Relaxed structures: Rh3AgCu2Al2

A uniaxial stress strained Rh3AgCu2Al2 along [010]. Positive strain is tensile. Indices refer to the conventional cell of the ordered crystal (Pmmm). On the tetragonal axes of the simpler crystal in which Ag and Rh aren't told apart, [010] is of the type <100>. The atoms and the rest of the lattice relaxed, so that the only stress is the imposed one.

Rh3AgCu2Al2 (Pmmm), relaxed in r2SCAN+SOC:
{"group": "Pmmm", "cell": {"a": 4.154, "b": 4.254, "c": 6.053}, "sites": [["Ag", "1g", 0, 0.5, 0.5], ["Al", "2q", 0, 0, 0.2359], ["Cu", "2t", 0.5, 0.5, 0.2432], ["Rh", "1b", 0.5, 0, 0], ["Rh", "1d", 0.5, 0, 0.5], ["Rh", "1e", 0, 0.5, 0]]}

Rh3AgCu2Al2 (Pmmm), -0.8% uniaxial strain along [010], relaxed in r2SCAN:
{"group": "Pmmm", "cell": {"a": 4.153, "b": 4.22, "c": 6.082}, "sites": [["Ag", "1g", 0, 0.5, 0.5], ["Al", "2q", 0, 0, 0.2357], ["Cu", "2t", 0.5, 0.5, 0.2432], ["Rh", "1b", 0.5, 0, 0], ["Rh", "1d", 0.5, 0, 0.5], ["Rh", "1e", 0, 0.5, 0]]}

Rh3AgCu2Al2 (Pmmm), -0.8% uniaxial strain along [010], relaxed in PBEsol:
{"group": "Pmmm", "cell": {"a": 4.14, "b": 4.198, "c": 6.065}, "sites": [["Ag", "1g", 0, 0.5, 0.5], ["Al", "2q", 0, 0, 0.2368], ["Cu", "2t", 0.5, 0.5, 0.2435], ["Rh", "1b", 0.5, 0, 0], ["Rh", "1d", 0.5, 0, 0.5], ["Rh", "1e", 0, 0.5, 0]]}

Rh3AgCu2Al2 (Pmmm), -0.8% uniaxial strain along [010], relaxed in HSE06:
{"group": "Pmmm", "cell": {"a": 4.143, "b": 4.231, "c": 6.1}, "sites": [["Ag", "1g", 0, 0.5, 0.5], ["Al", "2q", 0, 0, 0.2335], ["Cu", "2t", 0.5, 0.5, 0.2431], ["Rh", "1b", 0.5, 0, 0], ["Rh", "1d", 0.5, 0, 0.5], ["Rh", "1e", 0, 0.5, 0]]}

Rh3AgCu2Al2 (Pmmm), +0.8% uniaxial strain along [010], relaxed in r2SCAN:
{"group": "Pmmm", "cell": {"a": 4.153, "b": 4.288, "c": 6.027}, "sites": [["Ag", "1g", 0, 0.5, 0.5], ["Al", "2q", 0, 0, 0.2361], ["Cu", "2t", 0.5, 0.5, 0.243], ["Rh", "1b", 0.5, 0, 0], ["Rh", "1d", 0.5, 0, 0.5], ["Rh", "1e", 0, 0.5, 0]]}

Rh3AgCu2Al2 (Pmmm), +0.8% uniaxial strain along [010], relaxed in PBEsol:
{"group": "Pmmm", "cell": {"a": 4.143, "b": 4.265, "c": 6.004}, "sites": [["Ag", "1g", 0, 0.5, 0.5], ["Al", "2q", 0, 0, 0.2372], ["Cu", "2t", 0.5, 0.5, 0.2434], ["Rh", "1b", 0.5, 0, 0], ["Rh", "1d", 0.5, 0, 0.5], ["Rh", "1e", 0, 0.5, 0]]}

Rh3AgCu2Al2 (Pmmm), +0.8% uniaxial strain along [010], relaxed in HSE06:
{"group": "Pmmm", "cell": {"a": 4.138, "b": 4.299, "c": 6.053}, "sites": [["Ag", "1g", 0, 0.5, 0.5], ["Al", "2q", 0, 0, 0.2339], ["Cu", "2t", 0.5, 0.5, 0.2429], ["Rh", "1b", 0.5, 0, 0], ["Rh", "1d", 0.5, 0, 0.5], ["Rh", "1e", 0, 0.5, 0]]}

Rh3AgCu2Al2 (Pmmm), +1.6% uniaxial strain along [010], relaxed in r2SCAN:
{"group": "Pmmm", "cell": {"a": 4.153, "b": 4.322, "c": 6.002}, "sites": [["Ag", "1g", 0, 0.5, 0.5], ["Al", "2q", 0, 0, 0.2364], ["Cu", "2t", 0.5, 0.5, 0.2429], ["Rh", "1b", 0.5, 0, 0], ["Rh", "1d", 0.5, 0, 0.5], ["Rh", "1e", 0, 0.5, 0]]}

Rh3AgCu2Al2 (Pmmm), +1.6% uniaxial strain along [010], relaxed in PBEsol:
{"group": "Pmmm", "cell": {"a": 4.144, "b": 4.299, "c": 5.977}, "sites": [["Ag", "1g", 0, 0.5, 0.5], ["Al", "2q", 0, 0, 0.2374], ["Cu", "2t", 0.5, 0.5, 0.2433], ["Rh", "1b", 0.5, 0, 0], ["Rh", "1d", 0.5, 0, 0.5], ["Rh", "1e", 0, 0.5, 0]]}

Rh3AgCu2Al2 (Pmmm), +1.6% uniaxial strain along [010], relaxed in r2SCAN+SOC:
{"group": "Pmmm", "cell": {"a": 4.154, "b": 4.323, "c": 6.0}, "sites": [["Ag", "1g", 0, 0.5, 0.5], ["Al", "2q", 0, 0, 0.2364], ["Cu", "2t", 0.5, 0.5, 0.2429], ["Rh", "1b", 0.5, 0, 0], ["Rh", "1d", 0.5, 0, 0.5], ["Rh", "1e", 0, 0.5, 0]]}

Rh3AgCu2Al2 (Pmmm), +1.6% uniaxial strain along [010], relaxed in HSE06:
{"group": "Pmmm", "cell": {"a": 4.136, "b": 4.333, "c": 6.032}, "sites": [["Ag", "1g", 0, 0.5, 0.5], ["Al", "2q", 0, 0, 0.2341], ["Cu", "2t", 0.5, 0.5, 0.2428], ["Rh", "1b", 0.5, 0, 0], ["Rh", "1d", 0.5, 0, 0.5], ["Rh", "1e", 0, 0.5, 0]]}

Rh3AgCu2Al2 (Pmmm), +1.6% uniaxial strain along [010], other dimensions held, relaxed in r2SCAN:
{"group": "Pmmm", "cell": {"a": 4.153, "b": 4.322, "c": 6.054}, "sites": [["Ag", "1g", 0, 0.5, 0.5], ["Al", "2q", 0, 0, 0.2359], ["Cu", "2t", 0.5, 0.5, 0.2426], ["Rh", "1b", 0.5, 0, 0], ["Rh", "1d", 0.5, 0, 0.5], ["Rh", "1e", 0, 0.5, 0]]}

Rh3AgCu2Al2 (Pmmm), +1.6% uniaxial strain along [010], other dimensions held, relaxed in PBEsol:
{"group": "Pmmm", "cell": {"a": 4.142, "b": 4.299, "c": 6.033}, "sites": [["Ag", "1g", 0, 0.5, 0.5], ["Al", "2q", 0, 0, 0.237], ["Cu", "2t", 0.5, 0.5, 0.2429], ["Rh", "1b", 0.5, 0, 0], ["Rh", "1d", 0.5, 0, 0.5], ["Rh", "1e", 0, 0.5, 0]]}

Rh3AgCu2Al2 (Pmmm), +1.6% uniaxial strain along [010], other dimensions held, relaxed in HSE06:
{"group": "Pmmm", "cell": {"a": 4.141, "b": 4.333, "c": 6.075}, "sites": [["Ag", "1g", 0, 0.5, 0.5], ["Al", "2q", 0, 0, 0.2336], ["Cu", "2t", 0.5, 0.5, 0.2425], ["Rh", "1b", 0.5, 0, 0], ["Rh", "1d", 0.5, 0, 0.5], ["Rh", "1e", 0, 0.5, 0]]}
